Crystal record: Nb3IrNi2 (Pmma)

The starting structure is that of TaIr (Pmma), with the Ir on one of its sites replaced by Ni, and Ta replaced by Nb.

Method
VASP relaxed the atoms and the lattice in PBE, with PBE PAW potentials (Ni_pv, Nb_pv, Ir), a 520 eV cutoff, Gaussian smearing of 0.1 eV and 2×9×6 k-points along the computed cell's own vectors. The spins are collinear and spin–orbit coupling is left out, so no moment has an orbital part. An atom's moment is the part within a sphere round it, so the atoms' moments needn't add up to the cell's.

Computing times, on virtual CPUs of a shared Intel Xeon server
Method | k-points | Work | Runs | Total CPU time
PBE (VASP) | 2×9×6 | 1 cell of 12 atoms, relaxed | 6 | 10 h
A total includes any relaxation, mostly from another method's geometry, and further runs for band edges, spin states, other properties or references, whose cells and meshes can differ.

The PBE formation energy is against the pure elements, each relaxed by the same method, and has no fitted corrections. In a test on known compounds, such values lay typically 0.05 eV per atom from measured enthalpies, and over 0.18 in one case of ten. It doesn't show whether the crystal is stable against other compounds.

Results
Property | Method and value
Net spin moment of the 12-atom cell | PBE gives 0.00 μB
Formation energy | PBE gives −0.266 eV/atom
Volume | PBE gives 15.11 Å³ per atom

In PBE the state given has no atom with a moment of 0.1 μB or more, and no gap or one of under 0.1 eV. Its spins started with sizes of 1.5 μB on Ni. The crystal was first relaxed from a start with parallel spins, and two other patterns of signs were then tried at that geometry. Both ended with much the same moments as the first. An order that wasn't tried may lie lower. The relaxation kept the symmetry of the atoms and their starting spins. Any distortions of under 0.02 Å were then averaged out.

Structure
The crystal is orthorhombic, Pmma (No. 51), with a = 13.415 Å, b = 2.824 Å, c = 4.785 Å. These and the sites are of the conventional cell, and the computed one has 12 atoms.

Element | Site | Position | Spin moment in PBE (μB)
Ni | 4j | 0.0821, 1/2, 0.1667 | 0.00
Nb | 2e | 1/4, 0, 0.0309 | 0.00
Nb | 4i | 0.0803, 0, 0.6753 | 0.00
Ir | 2f | 1/4, 1/2, 0.5166 | 0.00